Cd2MnO4 (I41/acd)

The starting structure is that of Ca2MnO4 (I41/acd), with Ca replaced by Cd.

VASP relaxed the atoms and the lattice in PBE+U, with PBE PAW potentials (O, Mn_pv, Cd), a 520 eV cutoff, Gaussian smearing of 0.05 eV, U = 3.9 eV on Mn d and 4×4×4 k-points along the computed cell's own vectors. r2SCAN was run once at that geometry, with no U, from the same starting spins. The spins are collinear and spin–orbit coupling is left out, so no moment has an orbital part. An atom's moment is the part within a sphere round it, so the atoms' moments needn't add up to the cell's. In a test, such moments on V to Ni lay typically 0.2 to 0.4 μB from measured ordered moments. In a test, a search of spin orders like the one below ended with antiparallel spins for three in four known antiferromagnets, and with parallel ones for seven in eight ferromagnets.

Computing times, on virtual CPUs of a shared Intel Xeon server
Method | k-points | Work | Runs | Total CPU time
PBE+U (VASP) | 4×4×4 | 1 cell of 28 atoms, relaxed | 4 | 2.5 h
r2SCAN (VASP) | 4×4×4 | 1 cell of 28 atoms, fixed geometry | 1 | 77 min
A total includes any relaxation, mostly from another method's geometry, and further runs for band edges, spin states, other properties or references, whose cells and meshes can differ.

A machine-learned potential finds that the relaxed structure, once disturbed, distorts and gains about 29 meV per atom or more. The PBE+U formation energy is against the pure elements, each relaxed by the same method but with no U on Mn. It includes the fitted corrections of Wang et al. (2021) that the Materials Project uses: −0.687 eV for each O and −1.668 eV for each Mn. In a test on known compounds, such values lay typically 0.05 eV per atom from measured enthalpies, and over 0.18 in one case of ten. It doesn't show whether the crystal is stable against other compounds.

Property | Method and value
Net spin moment of the 28-atom cell | PBE+U gives 12.00 μB, r2SCAN gives 12.00 μB
Formation energy | PBE+U gives −1.488 eV/atom
Volume | PBE+U gives 11.86 Å³ per atom

In PBE+U the state given has parallel spins, and a gap at the computed k-points. Its spins started with sizes of 5 μB on Mn. The crystal was first relaxed from a start with parallel spins, and two other patterns of signs were then tried at that geometry. The first state is the one given. The nearest other had antiparallel spins that cancel, and lay 3 meV per atom of Mn above it. So small a difference leaves the true order open. The relaxation kept the symmetry of the atoms and their starting spins. Any distortions of under 0.02 Å were then averaged out.

The crystal is tetragonal, I41/acd (No. 142, origin choice 1), with a = 5.217 Å, c = 24.406 Å. These and the sites are of the conventional cell, and the computed one has 28 atoms.

Element | Site | Position | Spin moment in PBE+U (μB) | Spin moment in r2SCAN (μB)
O | 16d | 0, 0, 0.0807 | −0.04 | 0.00
O | 16f | 0.1804, 0.3196, 0 | −0.06 | 0.01
Mn | 8a | 0, 0, 0 | 3.14 | 2.88
Cd | 16d | 0, 0, 0.1722 | 0.01 | 0.01